Relaxed structures: Na4RuIrO6

Hydrostatic pressure was applied to Na4RuIrO6. The atoms and the lattice relaxed at each pressure.

Na4RuIrO6 (C2), at 2 GPa, spin-polarized, relaxed in PBEsol (Quantum ESPRESSO):
{"group": "C2", "cell": {"a": 5.397, "b": 9.342, "c": 5.542, "beta": 109.27}, "sites": [["Ir", "2a", 0, 0.3331, 0], ["Na", "2a", 0, 0.0001, 0], ["Na", "2b", 0, 0.1591, 0.5], ["Na", "2b", 0, 0.4982, 0.5], ["Na", "2b", 0, 0.8418, 0.5], ["O", "4c", 0.204, 0.5022, 0.2069], ["O", "4c", 0.2431, 0.6827, 0.7943], ["O", "4c", 0.2499, 0.8153, 0.2059], ["Ru", "2a", 0, 0.6671, 0]]}

Na4RuIrO6 (C2), at 4 GPa, spin-polarized, relaxed in PBEsol (Quantum ESPRESSO):
{"group": "C2", "cell": {"a": 5.372, "b": 9.297, "c": 5.499, "beta": 109.29}, "sites": [["Ir", "2a", 0, 0.3331, 0], ["Na", "2a", 0, 0.0002, 0], ["Na", "2b", 0, 0.1586, 0.5], ["Na", "2b", 0, 0.4982, 0.5], ["Na", "2b", 0, 0.8424, 0.5], ["O", "4c", 0.2055, 0.5022, 0.2083], ["O", "4c", 0.2431, 0.6822, 0.7923], ["O", "4c", 0.2499, 0.8158, 0.2078], ["Ru", "2a", 0, 0.6672, 0]]}

Na4RuIrO6 (C2), at 6 GPa, spin-polarized, relaxed in PBEsol (Quantum ESPRESSO):
{"group": "C2", "cell": {"a": 5.347, "b": 9.254, "c": 5.461, "beta": 109.3}, "sites": [["Ir", "2a", 0, 0.333, 0], ["Na", "2a", 0, 0.0002, 0], ["Na", "2b", 0, 0.1582, 0.5], ["Na", "2b", 0, 0.4982, 0.5], ["Na", "2b", 0, 0.8429, 0.5], ["O", "4c", 0.2069, 0.5022, 0.2096], ["O", "4c", 0.243, 0.6817, 0.7904], ["O", "4c", 0.2499, 0.8163, 0.2096], ["Ru", "2a", 0, 0.6672, 0]]}
